Computed properties of V4N (Pm-3m)

The starting structure is that of Fe4N (Pm-3m), with Fe replaced by V.

The geometry is from PBE (GPAW, 850 eV cutoff) under symmetry constraints. Single-point runs followed with r2SCAN (VASP). Values from the machine-learned potential PET-MAD-S 1.6 and PBEsol (Quantum ESPRESSO) follow a separate relaxation.

Computing times, on virtual CPUs of a shared server
Method | k-points | One run
PBE (GPAW) | 10×10×10 | 1.9 min on 4 CPUs
PBEsol (Quantum ESPRESSO) | 10×10×10 | not given
r2SCAN (VASP) | 10×10×10 | not given
PET-MAD-S 1.6 | n/a | under 1 s on 1 CPU
One run is the wall time to compute the 5-atom cell from scratch, at fixed geometry with those k-points, plus any analysis of its bands, orbitals and charges, which differs between methods.

A machine-learned potential finds that this structure, once disturbed, distorts and gains at least 57 meV per atom. The density of states is a broadened average over interpolated bands, and can be 20% or more from the value at the Fermi level itself.

Formation energy (eV/atom): PBE gives −0.448, PET-MAD-S 1.6 gives −0.501, PBEsol gives −0.557
Volume per atom (Å³): PBE gives 12.21, PET-MAD-S 1.6 gives 11.96, PBEsol gives 11.72
Bulk modulus (GPa): PET-MAD-S 1.6 gives 209
Density of states at E_F (states/eV per atom): PBE gives 1.29, r2SCAN gives 1.18, PBEsol gives 1.22

It has no band gap in PBE, and the states at the Fermi level are mainly V d.

At 0 K, PET-MAD-S 1.6 finds it unstable, with imaginary vibration in a supercell of 40 atoms (down to 128i cm⁻¹).

The crystal is cubic (Pm-3m). Its primitive cell in POSCAR format:
V4N
1.0
3.9373 0 0
0 3.9373 0
0 0 3.9373
N V
1 4
Direct
0.5 0.5 0.5
0 0.5 0.5
0.5 0.5 0
0.5 0 0.5
0 0 0